KLiNbCl6 (F-43m)

This crystal was derived from KNaWCl6 (F-43m; itself made from K2MoCl6 by substitution) by replacing Na by Li, then replacing W by Nb.

Method
Structure relaxed by PBEsol in the program VASP. Relaxed separately: the machine-learned potential SevenNet-l3i5.

Computing times, on virtual CPUs of a shared server
Method | k-points | One run
PBEsol (VASP) | 6×6×6 | 3.3 min on 1 CPU
SevenNet-l3i5 | n/a | under 1 s on 1 CPU
One run is the wall time to compute the 9-atom cell from scratch, at fixed geometry with those k-points, plus any analysis of its bands, orbitals and charges, which differs between methods.

A machine-learned potential finds that this structure, once disturbed, distorts and gains at least 104 meV per atom. The density of states is a broadened average over interpolated bands, and can be 20% or more from the value at the Fermi level itself.

Structure
Cubic, F-43m (No. 216), with a = 9.635 Å
Li 4c (1/4, 1/4, 1/4)
Cl 24f (0, 0, 0.248)
K 4d (1/4, 1/4, 3/4)
Nb 4a (0, 0, 0)

Properties
Method | Formation energy (eV/atom) | Volume per atom (Å³) | Density of states at E_F (states/eV per atom)
PBEsol | −1.482 | 24.85 | 0.78
SevenNet-l3i5 | −1.469 | 27.50 | n/a

It has no band gap in PBEsol, and the states at the Fermi level are mainly Nb d.

Stability
At 0 K, SevenNet-l3i5 finds it unstable, with imaginary vibration at the zone centre (down to 188i cm⁻¹).